Relaxed structures: Ba2Zn3In4Ga

In Ba2Zn3In4Ga, one In atom in 12 (site 2 of 3) was replaced by Ge, Ag or Sn. All runs used one cell of 30 atoms, in which the atoms and the lattice relaxed.

Ba2Zn3In4Ga (C222), relaxed in PBEsol (GPAW):
{"group": "C222", "cell": {"a": 6.545, "b": 6.576, "c": 11.46}, "sites": [["Ba", "4k", 0.25, 0.25, 0.7554], ["Ga", "2b", 0, 0.5, 0], ["In", "2c", 0, 0.5, 0.5], ["In", "2d", 0, 0, 0.5], ["In", "4k", 0.25, 0.25, 0.1303], ["Zn", "2a", 0, 0, 0], ["Zn", "4k", 0.25, 0.25, 0.3644]]}

Ba2Zn3In4Ga (C222), relaxed in r2SCAN (VASP):
{"group": "C222", "cell": {"a": 6.628, "b": 6.664, "c": 11.607}, "sites": [["Ba", "4k", 0.25, 0.25, 0.7559], ["Ga", "2b", 0, 0.5, 0], ["In", "2c", 0, 0.5, 0.5], ["In", "2d", 0, 0, 0.5], ["In", "4k", 0.25, 0.25, 0.1294], ["Zn", "2a", 0, 0, 0], ["Zn", "4k", 0.25, 0.25, 0.3647]]}

Ba2Zn3In4Ga (C222), relaxed in OFR2 (VASP):
{"group": "C222", "cell": {"a": 6.554, "b": 6.584, "c": 11.464}, "sites": [["Ba", "4k", 0.25, 0.25, 0.7559], ["Ga", "2b", 0, 0.5, 0], ["In", "2c", 0, 0.5, 0.5], ["In", "2d", 0, 0, 0.5], ["In", "4k", 0.25, 0.25, 0.1297], ["Zn", "2a", 0, 0, 0], ["Zn", "4k", 0.25, 0.25, 0.3645]]}

Ge substituting for In (site 2 of 3) in Ba2Zn3In4Ga (C222), 1 in 12, relaxed in PBEsol (GPAW):
{"group": "C222", "cell": {"a": 6.567, "b": 19.637, "c": 11.359}, "sites": [["Ba", "4k", 0.25, 0.25, 0.7571], ["Ba", "8l", 0.2492, 0.0831, 0.2497], ["Ga", "2b", 0, 0.5, 0], ["Ga", "4g", 0, 0.1644, 0], ["Ge", "2d", 0, 0, 0.5], ["In", "2c", 0, 0.5, 0.5], ["In", "4h", 0, 0.1689, 0.5], ["In", "4h", 0, 0.3331, 0.5], ["In", "4k", 0.25, 0.25, 0.1273], ["In", "8l", 0.2498, 0.0824, 0.8662], ["Zn", "2a", 0, 0, 0], ["Zn", "4g", 0, 0.3362, 0], ["Zn", "4k", 0.25, 0.25, 0.3622], ["Zn", "8l", 0.2391, 0.0806, 0.6295]]}

Ag substituting for In (site 2 of 3) in Ba2Zn3In4Ga (C222), 1 in 12, relaxed in PBEsol (GPAW):
{"group": "C222", "cell": {"a": 6.561, "b": 19.703, "c": 11.37}, "sites": [["Ag", "2d", 0, 0, 0.5], ["Ba", "4k", 0.25, 0.25, 0.7572], ["Ba", "8l", 0.2495, 0.4162, 0.2482], ["Ga", "2b", 0, 0.5, 0], ["Ga", "4g", 0, 0.1646, 0], ["In", "2c", 0, 0.5, 0.5], ["In", "4h", 0, 0.1662, 0.5], ["In", "4h", 0, 0.3305, 0.5], ["In", "4k", 0.25, 0.25, 0.1276], ["In", "8l", 0.2489, 0.0822, 0.8663], ["Zn", "2a", 0, 0, 0], ["Zn", "4g", 0, 0.336, 0], ["Zn", "4k", 0.25, 0.25, 0.3634], ["Zn", "8l", 0.2483, 0.0825, 0.6291]]}

Sn substituting for In (site 2 of 3) in Ba2Zn3In4Ga (C222), 1 in 12, relaxed in PBEsol (GPAW):
{"group": "C222", "cell": {"a": 6.587, "b": 19.666, "c": 11.425}, "sites": [["Ba", "4k", 0.25, 0.25, 0.7567], ["Ba", "8l", 0.2495, 0.0832, 0.2458], ["Ga", "2b", 0, 0.5, 0], ["Ga", "4g", 0, 0.1661, 0], ["In", "2c", 0, 0.5, 0.5], ["In", "4h", 0, 0.1685, 0.5], ["In", "4h", 0, 0.3329, 0.5], ["In", "4k", 0.25, 0.25, 0.1292], ["In", "8l", 0.2499, 0.0831, 0.8694], ["Sn", "2d", 0, 0, 0.5], ["Zn", "2a", 0, 0, 0], ["Zn", "4g", 0, 0.3341, 0], ["Zn", "4k", 0.25, 0.25, 0.363], ["Zn", "8l", 0.2495, 0.4159, 0.6353]]}

Sn substituting for In (site 2 of 3) in Ba2Zn3In4Ga (C222), 1 in 12, relaxed in r2SCAN (VASP):
{"group": "C222", "cell": {"a": 6.677, "b": 19.941, "c": 11.562}, "sites": [["Ba", "4k", 0.25, 0.25, 0.7575], ["Ba", "8l", 0.2494, 0.0831, 0.2456], ["Ga", "2b", 0, 0.5, 0], ["Ga", "4g", 0, 0.1662, 0], ["In", "2c", 0, 0.5, 0.5], ["In", "4h", 0, 0.1689, 0.5], ["In", "4h", 0, 0.3326, 0.5], ["In", "4k", 0.25, 0.25, 0.1279], ["In", "8l", 0.2498, 0.0831, 0.8702], ["Sn", "2d", 0, 0, 0.5], ["Zn", "2a", 0, 0, 0], ["Zn", "4g", 0, 0.3345, 0], ["Zn", "4k", 0.25, 0.25, 0.3626], ["Zn", "8l", 0.25, 0.4156, 0.6344]]}

Sn substituting for In (site 2 of 3) in Ba2Zn3In4Ga (C222), 1 in 12, relaxed in OFR2 (VASP):
{"group": "C222", "cell": {"a": 6.603, "b": 19.723, "c": 11.426}, "sites": [["Ba", "4k", 0.25, 0.25, 0.7576], ["Ba", "8l", 0.2494, 0.0832, 0.2455], ["Ga", "2b", 0, 0.5, 0], ["Ga", "4g", 0, 0.1658, 0], ["In", "2c", 0, 0.5, 0.5], ["In", "4h", 0, 0.1688, 0.5], ["In", "4h", 0, 0.3327, 0.5], ["In", "4k", 0.25, 0.25, 0.1279], ["In", "8l", 0.2498, 0.0829, 0.8696], ["Sn", "2d", 0, 0, 0.5], ["Zn", "2a", 0, 0, 0], ["Zn", "4g", 0, 0.3346, 0], ["Zn", "4k", 0.25, 0.25, 0.3624], ["Zn", "8l", 0.2495, 0.4162, 0.6346]]}
